Computed properties of SrCaHgAs2 (Cmc21)

The starting structure is a calculated one from the Open Quantum Materials Database.

We optimised the atoms and lattice with plane-wave HSE06 in our DFT code, keeping the symmetry. We then ran r2SCAN+SOC (our DFT code) on the result. For comparison we relaxed it with r2SCAN (our DFT code).

Computing times, on virtual CPUs of a shared AMD EPYC server
Method | k-points | One run
HSE06 (our DFT code) | 6×4×6 | 88 s on 8 CPUs
r2SCAN (our DFT code) | 6×4×6 | 2.5 min on 1 CPU
r2SCAN+SOC (our DFT code) | 6×4×6 | 3 min on 4 CPUs
HSE12s (VASP) | 4×2×4 | not given
One run is the wall time to compute the 10-atom cell from scratch, at fixed geometry with those k-points, plus any analysis of its bands, orbitals and charges, which differs between methods. Semilocal runs correct the energies, forces and stresses of HSE12s (VASP) for a coarse k-mesh, and a single run's time leaves them out.

The crystal is orthorhombic (Cmc21). Its primitive cell in JSON:
{"lattice_angstrom": [[4.3851, 0.0, 0.0], [0.0, 0.0, 7.0688], [2.1925, -8.6223, 0.0]], "species": ["Ca", "Ca", "As", "As", "As", "As", "Sr", "Sr", "Hg", "Hg"], "fractional": [[0.0266, 0.8279, 0.9468], [0.9734, 0.3279, 0.0532], [0.1739, 0.0382, 0.6523], [0.8261, 0.5382, 0.3477], [0.4396, 0.0407, 0.1208], [0.5604, 0.5407, 0.8792], [0.1977, 0.5045, 0.6045], [0.8023, 0.0045, 0.3955], [0.3998, 0.6622, 0.2003], [0.6002, 0.1622, 0.7997]]}

Method | Band gap (eV) | Formation energy (eV/atom) | Volume per atom (Å³) | Harmonic-mean electron mass (m_e)
HSE06 | 0.74 | −1.019 | 26.73 | n/a
r2SCAN | 0.51 | −1.076 | 26.64 | 0.103
r2SCAN+SOC | 0.48 | n/a | n/a | n/a

In HSE06 the gap is direct. SG4 typically makes a semiconductor's gap 1.2 eV too narrow. SG4 in the program VASP disagrees on the band gap, giving 0.10 eV. WC in the program GPAW disagrees on the band gap, giving 0.13 eV.

At 0 K, PBEsol in our DFT code finds no imaginary vibration at the zone centre.